Computed properties of MoVC2 (Pmma)

The starting structure is that of MoN (P6_3mc), with N replaced by C and half of the Mo replaced by V in one ordered arrangement.

How was it computed?
Structure relaxed by PBE in the program VASP. Relaxed separately: the machine-learned potential PET-MAD-S 1.6.

Computing times, on virtual CPUs of a shared server
Method | k-points | One run
PBE (VASP) | 7×14×8 | not given
r2SCAN (GPAW) | 7×14×8 | 5.7 min on 8 CPUs
PET-MAD-S 1.6 | n/a | under 1 s on 1 CPU
One run is the wall time to compute the 8-atom cell from scratch, at fixed geometry with those k-points, plus any analysis of its bands, orbitals and charges, which differs between methods.

The density of states is a broadened average over interpolated bands, and can be 20% or more from the value at the Fermi level itself. The formation energy's elemental references include diamond-cubic C. The k-mesh alone can make changes of about 3% in the density of states, so its trend here is hardly resolved.

Where are the atoms?
{"space_group": "Pmma (No. 51)", "abc_angstrom": [5.524, 2.885, 5.002], "angles": [90, 90, 90], "sites": [["C", "2f", 0.25, 0.5, 0.1592], ["C", "2e", 0.25, 0, 0.6766], ["V", "2a", 0, 0, 0], ["Mo", "2d", 0, 0.5, 0.5]]}

What does the calculation predict?
Property | Method and value
Formation energy (eV/atom) | PBE gives −0.105, PET-MAD-S 1.6 gives −0.165
Volume per atom (Å³) | PBE gives 9.97, PET-MAD-S 1.6 gives 9.91
Bulk modulus (GPa) | PET-MAD-S 1.6 gives 262
Density of states at E_F (states/eV per atom) | PBE gives 0.63

It has no band gap in PBE, and the states at the Fermi level are mainly V d and Mo d.

What is known of its stability?
At 0 K, PET-MAD-S 1.6 finds no imaginary vibration in a supercell of 64 atoms.